Monoclinic TaVNb2S10 from first principles

TaVNb2S10 was derived from TaNbO5 (C2/m; itself made from Ta2O5 by substitution) by replacing 50% of the Ta by V in an ordered pattern, then replacing O by S.

Structure relaxed by PBEsol in the program VASP. Relaxed separately: the machine-learned potential PET-OMAD-S.

Computing times, on virtual CPUs of a shared Intel Xeon server
Method | k-points | One run
PBEsol (VASP) | 5×5×4 | not given
PBE0 (Quantum ESPRESSO) | 2×2×2 | 11 min on 16 CPUs
PET-OMAD-S | n/a | under 1 s on 1 CPU
One run is the wall time to compute the 14-atom cell from scratch, at fixed geometry with those k-points, plus any analysis of its bands, orbitals and charges, which differs between methods.

A machine-learned potential finds that this structure, once disturbed, distorts and gains at least 134 meV per atom. The formation energy's elemental references include the S8 molecule. A review of the runs doubts the band gap from PBE0 (Quantum ESPRESSO), as the run may have ended in a false, metastable or unconverged electronic or spin state. A review of the runs doubts the band gap from PBE0 (Quantum ESPRESSO), as the k-mesh, or the interpolation on it, may be too coarse.

data_TaVNb2S10
_symmetry_space_group_name_H-M 'Cm'
_symmetry_Int_Tables_number 8
_cell_length_a 9.59
_cell_length_b 9.324
_cell_length_c 7.62
_cell_angle_alpha 90
_cell_angle_beta 108.57
_cell_angle_gamma 90
loop_
_atom_site_label
_atom_site_fract_x
_atom_site_fract_y
_atom_site_fract_z
S1 0.3279 0.2476 0.8247
S2 0.1697 0.2459 0.1721
S3 0.0865 0 0.8686
S4 0.4193 0 0.1815
S5 0.2352 0 0.4976
S6 0.575 0 0.814
S7 0.9184 0 0.1472
S8 0.7693 0 0.4924
Nb1 0.3275 0 0.8351
Nb2 0.6683 0 0.1618
V1 0.1863 0 0.204
Ta1 0.819 0 0.8041

Property | PBEsol | PET-OMAD-S
Formation energy (eV/atom) | −0.576 | n/a
Volume per atom (Å³) | 23.07 | 22.99

It has no band gap in PBEsol. Local-orbital BLYP in the program SIESTA disagrees on the volume per atom, giving 25.25 Å³. r2SCAN in the program VASP has no result, as its relaxation didn't settle in 14 steps.

At 0 K, PET-OMAD-S finds it unstable, with imaginary vibration at the zone centre (down to 101i cm⁻¹).